Relaxed structures: ZrRuBi

Hydrostatic pressure was applied to ZrRuBi. The atoms and the lattice relaxed at each pressure.

ZrRuBi (P-62m), at 2 GPa, relaxed in PBEsol (VASP):
{"group": "P-62m", "cell": {"a": 6.883, "c": 4.263}, "sites": [["Bi", "1b", 0, 0, 0.5], ["Bi", "2c", "1/3", "2/3", 0], ["Ru", "3f", 0, 0.2394, 0], ["Zr", "3g", 0, 0.5692, 0.5]]}

ZrRuBi (P-62m), at 4 GPa, relaxed in PBEsol (VASP):
{"group": "P-62m", "cell": {"a": 6.858, "c": 4.245}, "sites": [["Bi", "1b", 0, 0, 0.5], ["Bi", "2c", "1/3", "2/3", 0], ["Ru", "3f", 0, 0.2395, 0], ["Zr", "3g", 0, 0.5694, 0.5]]}

ZrRuBi (P-62m), at 6 GPa, relaxed in PBEsol (VASP):
{"group": "P-62m", "cell": {"a": 6.834, "c": 4.227}, "sites": [["Bi", "1b", 0, 0, 0.5], ["Bi", "2c", "1/3", "2/3", 0], ["Ru", "3f", 0, 0.2396, 0], ["Zr", "3g", 0, 0.5696, 0.5]]}

ZrRuBi (P-62m), at 8 GPa, relaxed in PBEsol (VASP):
{"group": "P-62m", "cell": {"a": 6.811, "c": 4.211}, "sites": [["Bi", "1b", 0, 0, 0.5], ["Bi", "2c", "1/3", "2/3", 0], ["Ru", "3f", 0, 0.2396, 0], ["Zr", "3g", 0, 0.5698, 0.5]]}
